Relaxed structures: Al2Ge2O7

One point defect at a time was put into Al2Ge2O7: O vacancy (site 5 of 5); Ge vacancy (site 1 of 2); Al-on-Ge antisite (site 1 of 2). The perfect cell has 44 atoms. Its lattice was held, and the atoms relaxed.

Al2Ge2O7 (P21/m), relaxed in r2SCAN:
{"group": "P2_1/m", "cell": {"a": 4.87, "b": 6.849, "c": 7.594, "beta": 107.6}, "sites": [["Al", "4f", 0.4525, 0.0109, 0.1694], ["Ge", "2e", 0.0201, 0.25, 0.8005], ["Ge", "2e", 0.0483, 0.25, 0.3607], ["O", "2e", 0.1389, 0.25, 0.6036], ["O", "2e", 0.3144, 0.75, 0.1572], ["O", "2e", 0.3345, 0.75, 0.7382], ["O", "4f", 0.2181, 0.0444, 0.3097], ["O", "4f", 0.2606, 0.066, 0.9295]]}

A neutral O vacancy (site 5 of 5) in Al2Ge2O7 (P21/m), 44-atom cell, relaxed in r2SCAN:
43
Lattice="-2.4217 0 7.2903 4.8686 -6.8486 -0.1018 4.8686 6.8486 -0.1018" pbc="T T T"
O 6.315 3.884 0.332
O 6.399 -2.96 0.398
O 1.446 -0.459 0.434
O 6.399 -0.464 0.398
O 3.798 -1.712 1.007
Al 7.858 0.371 1.055
Al 3.031 -3.384 1.202
Al 3.031 -0.04 1.202
Al 2.99 3.054 1.157
Ge 5.216 5.136 1.171
Ge 5.514 -1.712 1.358
O 7.046 1.833 1.785
O 2.178 1.592 1.887
O 4.564 -3.685 2.171
O 4.564 0.26 2.171
O 4.4 3.055 2.188
O -0.468 0.369 2.29
Ge 5.432 1.72 2.55
O 1.671 -1.712 2.715
O 6.614 -1.712 2.723
Ge 0.563 1.704 2.651
O 5.665 1.749 4.289
O 0.796 1.675 4.391
Ge 1.819 -1.712 4.47
Ge 6.743 -1.712 4.485
O 7.652 -0.281 4.835
O 2.774 -3.106 4.935
O 2.774 -0.318 4.935
O 2.783 3.705 4.937
O 5.102 -1.712 5.226
O 0.223 -1.712 5.298
Ge 1.899 -5.1 5.775
Ge 1.899 1.676 5.775
Al 4.274 -3.331 5.9
Al 4.274 -0.094 5.9
Al 4.28 3.499 5.924
O 3.631 -5.111 6.032
Al -0.589 -0.075 6.026
O 3.631 1.686 6.032
O 5.91 0.457 6.615
O 1.041 2.967 6.717
O 1.04 -3.881 6.759
O 1.04 0.457 6.759

A neutral O vacancy (site 5 of 5) in Al2Ge2O7 (P21/m), 44-atom cell, relaxed in PBEsol:
43
Lattice="-2.4187 0 7.3086 4.8853 -6.8187 -0.0945 4.8853 6.8187 -0.0945" pbc="T T T"
O 6.328 3.857 0.334
O 6.413 -2.952 0.405
O 6.413 -0.458 0.405
O 1.442 -0.448 0.428
O 3.802 -1.705 0.985
Al 7.885 0.352 1.076
Al 3.026 -3.364 1.222
Al 3.026 -0.046 1.222
Al 3 3.058 1.17
Ge 5.226 5.114 1.183
Ge 5.519 -1.705 1.386
O 7.085 1.821 1.831
O 2.2 1.588 1.926
O 4.587 -3.63 2.201
O 4.587 0.221 2.201
O 4.429 3.056 2.198
O -0.456 0.353 2.293
Ge 5.45 1.702 2.573
O 1.721 -1.705 2.704
O 6.694 -1.705 2.718
Ge 0.564 1.707 2.668
O 5.649 1.749 4.332
O 0.764 1.66 4.426
Ge 1.839 -1.705 4.477
Ge 6.779 -1.705 4.499
O 2.785 -3.115 4.949
O 2.785 -0.294 4.949
O 7.685 -0.255 4.851
O 2.8 3.665 4.946
O 5.116 -1.705 5.215
O 0.225 -1.705 5.291
Ge 1.923 -5.089 5.79
Ge 1.923 1.68 5.79
Al 4.301 -3.318 5.921
Al 4.301 -0.091 5.921
Al 4.319 3.474 5.94
Al -0.567 -0.064 6.034
O 3.662 -5.088 6.07
O 3.662 1.679 6.07
O 5.948 0.426 6.647
O 1.063 2.983 6.741
O 1.056 -3.872 6.792
O 1.056 0.463 6.792

A neutral O vacancy (site 5 of 5) in Al2Ge2O7 (P21/m), 44-atom cell, relaxed in r2SCAN+rVV10:
43
Lattice="-2.4044 0 7.2605 4.8514 -6.8126 -0.0954 4.8514 6.8126 -0.0954" pbc="T T T"
O 6.274 3.856 0.328
O 6.36 -2.948 0.394
O 6.36 -0.458 0.394
O 1.423 -0.45 0.424
O 3.766 -1.703 0.989
Al 7.829 0.342 1.074
Al 3.002 -3.365 1.214
Al 3.002 -0.041 1.214
Al 2.977 3.065 1.17
Ge 5.183 5.109 1.162
Ge 5.476 -1.703 1.357
O 7.022 1.815 1.799
O 2.171 1.591 1.895
O 4.543 -3.642 2.192
O 4.543 0.236 2.192
O 4.387 3.046 2.206
O -0.464 0.361 2.301
Ge 5.408 1.702 2.56
O 1.678 -1.703 2.686
O 6.622 -1.703 2.694
Ge 0.557 1.705 2.655
O 5.637 1.734 4.299
Ge 1.828 -1.703 4.442
O 0.786 1.672 4.395
Ge 6.737 -1.703 4.458
O 7.639 -0.266 4.807
O 2.776 -3.102 4.9
O 2.776 -0.305 4.9
O 2.788 3.673 4.902
O 5.094 -1.703 5.19
O 0.233 -1.703 5.267
Ge 1.91 -5.084 5.765
Ge 1.91 1.678 5.765
Al 4.275 -3.316 5.874
Al 4.275 -0.091 5.874
Al 4.287 3.474 5.896
O 3.638 -5.084 6.023
Al -0.565 -0.068 5.992
O 3.638 1.677 6.023
O 5.911 0.436 6.609
O 1.055 -3.862 6.747
O 1.055 0.456 6.747
O 1.06 2.971 6.704

A neutral O vacancy (site 5 of 5) in Al2Ge2O7 (P21/m), 44-atom cell, relaxed in HSE06:
43
Lattice="-2.4192 0 7.3307 4.8554 -6.8609 -0.105 4.8554 6.8609 -0.105" pbc="T T T"
O 6.307 3.897 0.343
O 6.397 -2.96 0.406
O 1.452 -0.467 0.448
O 6.397 -0.471 0.406
O 3.802 -1.715 1.025
Al 7.846 0.391 1.037
Al 2.99 3.04 1.142
Al 3.039 -3.394 1.189
Al 3.039 -0.037 1.189
Ge 5.208 5.146 1.197
Ge 5.515 -1.715 1.37
O 7.029 1.84 1.773
O 2.174 1.591 1.878
O 4.56 -3.706 2.155
O 4.56 0.276 2.155
O 4.391 3.054 2.178
O -0.464 0.377 2.283
Ge 5.425 1.727 2.551
Ge 0.57 1.703 2.656
O 1.647 -1.715 2.757
O 6.562 -1.715 2.763
O 5.667 1.75 4.286
O 0.812 1.68 4.391
Ge 1.802 -1.715 4.506
Ge 6.711 -1.715 4.517
O 7.621 -0.291 4.875
O 2.757 -3.105 4.98
O 2.757 -0.326 4.98
O 2.766 3.722 4.98
O 0.215 -1.715 5.343
O 5.082 -1.715 5.275
Ge 1.881 -5.1 5.791
Ge 1.881 1.67 5.791
Al 4.251 -3.333 5.945
Al 4.251 -0.098 5.945
Al 4.25 3.515 5.972
O 3.607 -5.12 6.055
Al -0.606 -0.084 6.077
O 3.607 1.689 6.055
O 5.882 0.474 6.635
O 1.026 2.957 6.74
O 1.025 -3.888 6.783
O 1.025 0.457 6.783

A neutral Ge vacancy (site 1 of 2) in Al2Ge2O7 (P21/m), 44-atom cell, spin-polarized, relaxed in r2SCAN:
43
Lattice="-2.4217 0 7.2903 4.8686 -6.8486 -0.1018 4.8686 6.8486 -0.1018" pbc="T T T"
O 6.331 -2.373 0.065
O 6.331 -1.051 0.065
O 6.346 3.823 0.398
O 1.477 -0.399 0.499
O 3.538 -1.712 0.92
O 3.886 5.136 0.943
Al 3.141 -3.505 1.102
Al 3.141 0.081 1.102
Ge 5.559 5.136 1.322
Al 7.891 -0.149 1.369
Al 3.022 3.573 1.471
O 7.042 1.497 1.836
O 2.174 1.928 1.938
O 4.511 -3.72 2.1
O 4.511 0.296 2.1
O 4.587 3.132 2.345
O -0.282 0.292 2.447
O 7.123 -1.712 2.569
Ge 5.443 1.635 2.595
Ge 0.574 1.789 2.696
O 1.66 -1.712 2.835
Ge 6.786 -1.712 4.286
O 5.518 1.278 4.393
O 0.649 2.146 4.495
Ge 1.826 -1.712 4.572
O 2.748 -3.152 4.805
O 2.748 -0.272 4.805
O 5.126 -1.712 4.946
O 7.591 -0.296 4.97
O 2.722 3.72 5.072
O 0.189 -1.712 5.354
Al 4.315 -3.41 5.596
Al 4.315 -0.014 5.596
Ge 6.685 1.467 5.784
Ge 1.817 1.957 5.886
Al 4.269 3.48 5.936
Al -0.599 -0.056 6.038
O 3.536 -5.122 6.103
O 3.536 1.697 6.103
O 1.018 -3.951 6.65
O 1.018 0.527 6.65
O 5.706 0.363 6.803
O 0.837 3.061 6.905

A neutral Ge vacancy (site 1 of 2) in Al2Ge2O7 (P21/m), 44-atom cell, spin-polarized, relaxed in PBEsol:
43
Lattice="-2.4187 0 7.3086 4.8853 -6.8187 -0.0945 4.8853 6.8187 -0.0945" pbc="T T T"
O 6.375 -2.368 0.078
O 6.375 -1.041 0.078
O 6.354 3.802 0.425
O 1.468 -0.392 0.519
O 3.89 5.114 0.916
O 3.508 -1.705 0.971
Al 3.146 -3.49 1.135
Al 3.146 0.08 1.135
Al 7.905 -0.15 1.365
Ge 5.556 5.114 1.377
Al 3.02 3.56 1.46
O 7.105 1.535 1.859
O 2.219 1.875 1.953
O 4.576 -3.709 2.077
O 4.576 0.299 2.077
O 4.608 3.163 2.349
O -0.278 0.247 2.444
O 7.157 -1.705 2.575
Ge 5.478 1.659 2.595
Ge 0.593 1.751 2.69
O 1.692 -1.705 2.865
Ge 6.817 -1.705 4.302
O 5.528 1.296 4.407
O 0.643 2.113 4.501
Ge 1.83 -1.705 4.613
O 2.755 -3.16 4.836
O 2.755 -0.25 4.836
O 5.14 -1.705 4.954
O 7.62 -0.274 4.984
O 2.735 3.684 5.079
O 0.173 -1.705 5.366
Al 4.345 -3.4 5.618
Al 4.345 -0.009 5.618
Ge 6.721 1.49 5.796
Ge 1.836 1.919 5.89
Al 4.284 3.469 5.976
O 3.565 -5.096 6.15
Al -0.602 -0.059 6.07
O 3.565 1.687 6.15
O 1.028 -3.911 6.679
O 1.028 0.501 6.679
O 5.733 0.373 6.822
O 0.848 3.036 6.916

A neutral Ge vacancy (site 1 of 2) in Al2Ge2O7 (P21/m), 44-atom cell, spin-polarized, relaxed in r2SCAN+rVV10 (doubtful):
43
Lattice="-2.4044 0 7.2605 4.8514 -6.8126 -0.0954 4.8514 6.8126 -0.0954" pbc="T T T"
O 6.291 -2.364 0.068
O 6.291 -1.042 0.068
O 6.311 3.799 0.407
O 1.46 -0.393 0.502
O 3.512 -1.703 0.944
O 3.859 5.109 0.921
Al 3.119 -3.504 1.128
Al 3.119 0.098 1.128
Ge 5.524 5.109 1.328
Al 7.854 -0.148 1.368
Al 3.003 3.555 1.463
O 7.044 1.534 1.841
O 2.193 1.872 1.936
O 4.54 -3.704 2.071
O 4.54 0.297 2.071
O 4.563 3.141 2.358
O -0.288 0.265 2.453
O 7.09 -1.703 2.557
Ge 5.433 1.65 2.591
Ge 0.582 1.756 2.687
O 1.66 -1.703 2.824
Ge 6.767 -1.703 4.275
O 5.503 1.283 4.383
O 0.651 2.123 4.479
Ge 1.825 -1.703 4.557
O 2.743 -3.149 4.773
O 2.743 -0.257 4.773
O 5.108 -1.703 4.932
O 7.571 -0.284 4.95
O 2.72 3.69 5.045
O 0.189 -1.703 5.331
Al 4.307 -3.396 5.579
Al 4.307 -0.01 5.579
Ge 6.674 1.471 5.772
Ge 1.823 1.935 5.867
Al 4.264 3.463 5.923
Al -0.587 -0.057 6.019
O 3.54 -5.09 6.101
O 3.54 1.684 6.101
O 1.03 -3.918 6.634
O 1.03 0.512 6.634
O 5.696 0.364 6.787
O 0.844 3.042 6.883

A neutral Ge vacancy (site 1 of 2) in Al2Ge2O7 (P21/m), 44-atom cell, spin-polarized, relaxed in HSE06 (doubtful):
43
Lattice="-2.4192 0 7.3307 4.8554 -6.8609 -0.105 4.8554 6.8609 -0.105" pbc="T T T"
O 6.322 -2.364 0.062
O 6.322 -1.067 0.062
O 6.342 3.836 0.393
O 1.487 -0.405 0.498
O 3.571 -1.715 0.881
O 3.884 5.146 0.971
Al 3.143 -3.499 1.076
Al 3.143 0.069 1.076
Ge 5.56 5.146 1.325
Al 7.874 -0.15 1.381
Al 3.019 3.581 1.486
O 6.986 1.439 1.839
O 2.13 1.992 1.944
O 4.432 -3.728 2.155
O 4.432 0.297 2.155
O 4.585 3.119 2.338
O -0.27 0.311 2.443
O 7.102 -1.715 2.59
Ge 5.41 1.613 2.614
Ge 0.555 1.817 2.719
O 1.662 -1.715 2.848
Ge 6.772 -1.715 4.305
O 5.506 1.275 4.415
O 0.651 2.156 4.52
Ge 1.826 -1.715 4.588
O 2.739 -3.149 4.847
O 2.739 -0.282 4.847
O 5.117 -1.715 4.97
O 7.571 -0.305 4.998
O 2.716 3.735 5.103
O 0.198 -1.715 5.386
Al 4.304 -3.415 5.623
Al 4.304 -0.016 5.623
Ge 6.661 1.457 5.81
Ge 1.805 1.973 5.915
Al 4.255 3.487 5.967
O 3.521 -5.139 6.116
Al -0.601 -0.057 6.072
O 3.521 1.708 6.116
O 1.012 -3.97 6.68
O 1.012 0.539 6.68
O 5.689 0.358 6.83
O 0.834 3.073 6.935

A neutral Al-on-Ge antisite (site 1 of 2) in Al2Ge2O7 (P21/m), 44-atom cell, spin-polarized, relaxed in r2SCAN:
44
Lattice="-2.4217 0 7.2903 4.8686 -6.8486 -0.1018 4.8686 6.8486 -0.1018" pbc="T T T"
O 6.318 -2.813 0.347
O 6.318 -0.611 0.347
O 6.289 3.852 0.375
O 1.421 -0.428 0.477
Al 3.095 -3.46 1.129
O 3.642 -1.712 1.085
Al 3.095 0.035 1.129
Al 7.953 0.04 1.088
O 3.751 5.136 1.082
Al 3.084 3.384 1.19
Ge 5.482 5.136 1.317
Al 5.344 -1.712 1.487
O 7.133 1.677 1.717
O 2.264 1.748 1.818
O 4.618 -3.688 2.074
O 4.618 0.264 2.074
O 4.56 3.09 2.171
O -0.309 0.335 2.272
Ge 5.524 1.691 2.493
Ge 0.655 1.734 2.594
O 6.555 -1.712 2.753
O 1.602 -1.712 2.852
O 5.66 1.633 4.253
O 0.792 1.792 4.354
Ge 6.7 -1.712 4.471
Ge 1.795 -1.712 4.595
O 2.759 -3.121 4.901
O 2.759 -0.303 4.901
O 7.621 -0.286 4.878
O 2.753 3.71 4.98
O 5.066 -1.712 5.218
O 0.173 -1.712 5.354
Ge 1.858 -5.186 5.763
Ge 1.858 1.762 5.763
Al 4.24 -3.329 5.891
Al 4.24 -0.095 5.891
Al 4.246 3.49 5.932
Al -0.623 -0.065 6.034
O 3.586 -5.108 6.066
O 3.586 1.684 6.066
O 5.855 0.435 6.631
O 1.01 -3.889 6.683
O 1.01 0.465 6.683
O 0.986 2.989 6.733

A neutral Al-on-Ge antisite (site 1 of 2) in Al2Ge2O7 (P21/m), 44-atom cell, spin-polarized, relaxed in PBEsol:
44
Lattice="-2.4187 0 7.3086 4.8853 -6.8187 -0.0945 4.8853 6.8187 -0.0945" pbc="T T T"
O 6.34 -2.82 0.354
O 6.34 -0.59 0.354
O 6.307 3.83 0.39
O 1.422 -0.421 0.484
Al 3.1 -3.442 1.146
O 3.663 -1.705 1.09
Al 3.1 0.033 1.146
Al 7.972 0.04 1.105
O 3.753 5.114 1.073
Al 3.087 3.37 1.199
Ge 5.488 5.114 1.351
Al 5.374 -1.705 1.487
O 7.176 1.681 1.758
O 2.291 1.728 1.852
O 4.643 -3.668 2.085
O 4.643 0.259 2.085
O 4.582 3.111 2.194
O -0.303 0.298 2.288
Ge 5.545 1.696 2.511
Ge 0.66 1.714 2.606
O 6.608 -1.705 2.751
O 1.658 -1.705 2.854
O 5.648 1.625 4.287
O 0.762 1.785 4.381
Ge 6.731 -1.705 4.483
Ge 1.808 -1.705 4.615
O 2.769 -3.132 4.924
O 2.769 -0.278 4.924
O 7.651 -0.266 4.894
O 2.766 3.675 4.988
O 5.079 -1.705 5.218
O 0.166 -1.705 5.35
Ge 1.882 -5.148 5.769
Ge 1.882 1.739 5.769
Al 4.276 -3.323 5.912
Al 4.276 -0.086 5.912
Al 4.267 3.474 5.958
O 3.616 -5.088 6.101
Al -0.618 -0.065 6.052
O 3.616 1.679 6.101
O 1.022 -3.859 6.708
O 1.022 0.449 6.708
O 5.894 0.434 6.66
O 1.009 2.975 6.754

A neutral Al-on-Ge antisite (site 1 of 2) in Al2Ge2O7 (P21/m), 44-atom cell, spin-polarized, relaxed in r2SCAN+rVV10:
44
Lattice="-2.4044 0 7.2605 4.8514 -6.8126 -0.0954 4.8514 6.8126 -0.0954" pbc="T T T"
O 6.282 -2.801 0.339
O 6.282 -0.605 0.339
O 6.253 3.824 0.374
O 1.402 -0.418 0.47
Al 3.072 -3.443 1.14
O 3.617 -1.703 1.077
Al 3.072 0.036 1.14
Al 7.911 0.034 1.105
O 3.727 5.109 1.072
Al 3.059 3.372 1.201
Ge 5.452 5.109 1.315
Al 5.314 -1.703 1.483
O 7.103 1.671 1.731
O 2.252 1.736 1.827
O 4.596 -3.658 2.09
O 4.596 0.252 2.09
O 4.535 3.086 2.191
O -0.316 0.32 2.287
Ge 5.494 1.683 2.504
Ge 0.643 1.723 2.6
O 6.557 -1.703 2.725
O 1.611 -1.703 2.829
O 5.63 1.615 4.263
Ge 6.698 -1.703 4.446
O 0.778 1.791 4.359
Ge 1.806 -1.703 4.57
O 7.611 -0.272 4.849
O 2.764 -3.118 4.866
O 2.764 -0.288 4.866
O 2.76 3.678 4.945
O 5.062 -1.703 5.185
O 0.185 -1.703 5.324
Ge 1.871 -5.158 5.75
Ge 1.871 1.752 5.75
Al 4.248 -3.317 5.86
Al 4.248 -0.089 5.86
Al 4.25 3.468 5.907
Al -0.601 -0.062 6.003
O 3.595 -5.081 6.059
O 3.595 1.675 6.059
O 5.857 0.426 6.624
O 1.028 -3.862 6.668
O 1.028 0.456 6.668
O 1.005 2.98 6.719

A neutral Al-on-Ge antisite (site 1 of 2) in Al2Ge2O7 (P21/m), 44-atom cell, spin-polarized, relaxed in HSE06:
44
Lattice="-2.4192 0 7.3307 4.8554 -6.8609 -0.105 4.8554 6.8609 -0.105" pbc="T T T"
O 6.313 -2.79 0.35
O 6.313 -0.64 0.35
O 6.282 3.863 0.381
O 1.426 -0.433 0.486
Al 3.099 -3.47 1.117
O 3.634 -1.715 1.094
Al 3.099 0.039 1.117
Al 7.947 0.042 1.074
O 3.757 5.146 1.098
Al 3.092 3.388 1.179
Ge 5.484 5.146 1.331
Al 5.327 -1.715 1.514
O 7.113 1.669 1.702
O 2.258 1.762 1.807
O 4.608 -3.696 2.07
O 4.608 0.266 2.07
O 4.558 3.081 2.158
O -0.298 0.349 2.263
Ge 5.517 1.686 2.495
Ge 0.662 1.744 2.6
O 6.519 -1.715 2.789
O 1.578 -1.715 2.886
O 5.665 1.636 4.251
O 0.809 1.794 4.356
Ge 6.671 -1.715 4.503
Ge 1.777 -1.715 4.626
O 2.739 -3.117 4.945
O 2.739 -0.313 4.945
O 7.589 -0.294 4.922
O 2.734 3.724 5.027
O 5.044 -1.715 5.257
O 0.166 -1.715 5.398
Ge 1.839 -5.2 5.783
Ge 1.839 1.77 5.783
Al 4.211 -3.326 5.933
Al 4.211 -0.105 5.933
Al 4.22 3.499 5.976
O 3.561 -5.117 6.087
Al -0.635 -0.069 6.081
O 3.561 1.686 6.087
O 0.996 -3.905 6.71
O 5.822 0.438 6.655
O 0.996 0.474 6.71
O 0.967 2.992 6.76
